Relaxed structures: Hf2TiS6

Biaxial strain was applied to Hf2TiS6 in the (001) plane. Positive strain is tensile. Indices refer to the conventional cell of the ordered crystal (C2/m). On the hexagonal axes of the simpler crystal in which Ti and Hf aren't told apart, (001) is of the type {0001}. The atoms and the rest of the lattice relaxed, so that the only stress is the imposed one.

Hf2TiS6 (C2/m), -2% biaxial strain in the (001) plane, relaxed in r2SCAN+D3(BJ) (VASP):
{"group": "C2/m", "cell": {"a": 18.079, "b": 3.485, "c": 5.851, "beta": 90.06}, "sites": [["Hf", "4i", 0.1647, 0.5, 0.9994], ["S", "4i", 0.0513, 0.5, 0.7569], ["S", "4i", 0.1069, 0, 0.2491], ["S", "4i", 0.222, 0, 0.7471], ["Ti", "2a", 0, 0, 0]]}

Hf2TiS6 (C2/m), -2% biaxial strain in the (001) plane, relaxed in PBE+D3(BJ) (VASP):
{"group": "C2/m", "cell": {"a": 17.939, "b": 3.459, "c": 5.721, "beta": 90.06}, "sites": [["Hf", "4i", 0.1645, 0.5, 0.0001], ["S", "4i", 0.0511, 0.5, 0.7482], ["S", "4i", 0.1066, 0, 0.2591], ["S", "4i", 0.2219, 0, 0.738], ["Ti", "2a", 0, 0, 0]]}

Hf2TiS6 (C2/m), -2% biaxial strain in the (001) plane, relaxed in LDA (SIESTA):
{"group": "C2/m", "cell": {"a": 17.725, "b": 3.417, "c": 5.619, "beta": 90.08}, "sites": [["Hf", "4i", 0.1645, 0.5, 0.9999], ["S", "4i", 0.0512, 0.5, 0.7437], ["S", "4i", 0.1068, 0, 0.2631], ["S", "4i", 0.2221, 0, 0.7341], ["Ti", "2a", 0, 0, 0]]}

Hf2TiS6 (C2/m), -1% biaxial strain in the (001) plane, relaxed in r2SCAN+D3(BJ) (VASP):
{"group": "C2/m", "cell": {"a": 18.264, "b": 3.521, "c": 5.828, "beta": 90.08}, "sites": [["Hf", "4i", 0.1647, 0.5, 0.9992], ["S", "4i", 0.0513, 0.5, 0.7583], ["S", "4i", 0.107, 0, 0.2474], ["S", "4i", 0.222, 0, 0.7488], ["Ti", "2a", 0, 0, 0]]}

Hf2TiS6 (C2/m), -1% biaxial strain in the (001) plane, relaxed in PBE+D3(BJ) (VASP):
{"group": "C2/m", "cell": {"a": 18.122, "b": 3.495, "c": 5.701, "beta": 90.08}, "sites": [["Hf", "4i", 0.1645, 0.5, 0.9996], ["S", "4i", 0.051, 0.5, 0.7497], ["S", "4i", 0.1066, 0, 0.2571], ["S", "4i", 0.2219, 0, 0.7398], ["Ti", "2a", 0, 0, 0]]}

Hf2TiS6 (C2/m), -1% biaxial strain in the (001) plane, relaxed in LDA (SIESTA):
{"group": "C2/m", "cell": {"a": 17.906, "b": 3.452, "c": 5.598, "beta": 90.07}, "sites": [["Hf", "4i", 0.1645, 0.5, 0.9993], ["S", "4i", 0.0511, 0.5, 0.7451], ["S", "4i", 0.1068, 0, 0.261], ["S", "4i", 0.2221, 0, 0.736], ["Ti", "2a", 0, 0, 0]]}

Hf2TiS6 (C2/m), +1% biaxial strain in the (001) plane, relaxed in r2SCAN+D3(BJ) (VASP):
{"group": "C2/m", "cell": {"a": 18.633, "b": 3.592, "c": 5.777, "beta": 90.08}, "sites": [["Hf", "4i", 0.1647, 0.5, 0.9986], ["S", "4i", 0.0514, 0.5, 0.761], ["S", "4i", 0.107, 0, 0.244], ["S", "4i", 0.222, 0, 0.7521], ["Ti", "2a", 0, 0, 0]]}

Hf2TiS6 (C2/m), +1% biaxial strain in the (001) plane, relaxed in PBE+D3(BJ) (VASP):
{"group": "C2/m", "cell": {"a": 18.488, "b": 3.565, "c": 5.658, "beta": 90.08}, "sites": [["Hf", "4i", 0.1644, 0.5, 0.9991], ["S", "4i", 0.0511, 0.5, 0.7527], ["S", "4i", 0.1066, 0, 0.2534], ["S", "4i", 0.2219, 0, 0.7435], ["Ti", "2a", 0, 0, 0]]}

Hf2TiS6 (C2/m), +1% biaxial strain in the (001) plane, relaxed in LDA (SIESTA):
{"group": "C2/m", "cell": {"a": 18.268, "b": 3.522, "c": 5.557, "beta": 90.09}, "sites": [["Hf", "4i", 0.1644, 0.5, 0.9985], ["S", "4i", 0.0511, 0.5, 0.7482], ["S", "4i", 0.1069, 0, 0.2569], ["S", "4i", 0.2221, 0, 0.7399], ["Ti", "2a", 0, 0, 0]]}

Hf2TiS6 (C2/m), +2% biaxial strain in the (001) plane, relaxed in r2SCAN+D3(BJ) (VASP):
{"group": "C2/m", "cell": {"a": 18.817, "b": 3.627, "c": 5.75, "beta": 90.08}, "sites": [["Hf", "4i", 0.1646, 0.5, 0.9984], ["S", "4i", 0.0514, 0.5, 0.7624], ["S", "4i", 0.107, 0, 0.2423], ["S", "4i", 0.222, 0, 0.7538], ["Ti", "2a", 0, 0, 0]]}

Hf2TiS6 (C2/m), +2% biaxial strain in the (001) plane, relaxed in PBE+D3(BJ) (VASP):
{"group": "C2/m", "cell": {"a": 18.671, "b": 3.601, "c": 5.635, "beta": 90.09}, "sites": [["Hf", "4i", 0.1644, 0.5, 0.9987], ["S", "4i", 0.0511, 0.5, 0.7542], ["S", "4i", 0.1067, 0, 0.2515], ["S", "4i", 0.2219, 0, 0.7454], ["Ti", "2a", 0, 0, 0]]}

Hf2TiS6 (C2/m), +2% biaxial strain in the (001) plane, relaxed in LDA (SIESTA):
{"group": "C2/m", "cell": {"a": 18.449, "b": 3.557, "c": 5.533, "beta": 90.1}, "sites": [["Hf", "4i", 0.1644, 0.5, 0.998], ["S", "4i", 0.0511, 0.5, 0.7496], ["S", "4i", 0.1069, 0, 0.2549], ["S", "4i", 0.2221, 0, 0.7418], ["Ti", "2a", 0, 0, 0]]}

Hf2TiS6 (C2/m), +2% biaxial strain in the (001) plane, other dimensions held, relaxed in r2SCAN+D3(BJ) (VASP):
{"group": "C2/m", "cell": {"a": 18.817, "b": 3.627, "c": 5.803, "beta": 90.08}, "sites": [["Hf", "4i", 0.1646, 0.5, 0.9982], ["S", "4i", 0.0514, 0.5, 0.7642], ["S", "4i", 0.1071, 0, 0.2402], ["S", "4i", 0.2221, 0, 0.7556], ["Ti", "2a", 0, 0, 0]]}

Hf2TiS6 (C2/m), +2% biaxial strain in the (001) plane, other dimensions held, relaxed in PBE+D3(BJ) (VASP):
{"group": "C2/m", "cell": {"a": 18.671, "b": 3.601, "c": 5.68, "beta": 90.08}, "sites": [["Hf", "4i", 0.1644, 0.5, 0.9985], ["S", "4i", 0.0511, 0.5, 0.7558], ["S", "4i", 0.1067, 0, 0.2496], ["S", "4i", 0.222, 0, 0.747], ["Ti", "2a", 0, 0, 0]]}

Hf2TiS6 (C2/m), +2% biaxial strain in the (001) plane, other dimensions held, relaxed in LDA (SIESTA):
{"group": "C2/m", "cell": {"a": 18.449, "b": 3.557, "c": 5.579, "beta": 90.08}, "sites": [["Hf", "4i", 0.1644, 0.5, 0.9979], ["S", "4i", 0.0511, 0.5, 0.7514], ["S", "4i", 0.1069, 0, 0.253], ["S", "4i", 0.2222, 0, 0.7434], ["Ti", "2a", 0, 0, 0]]}
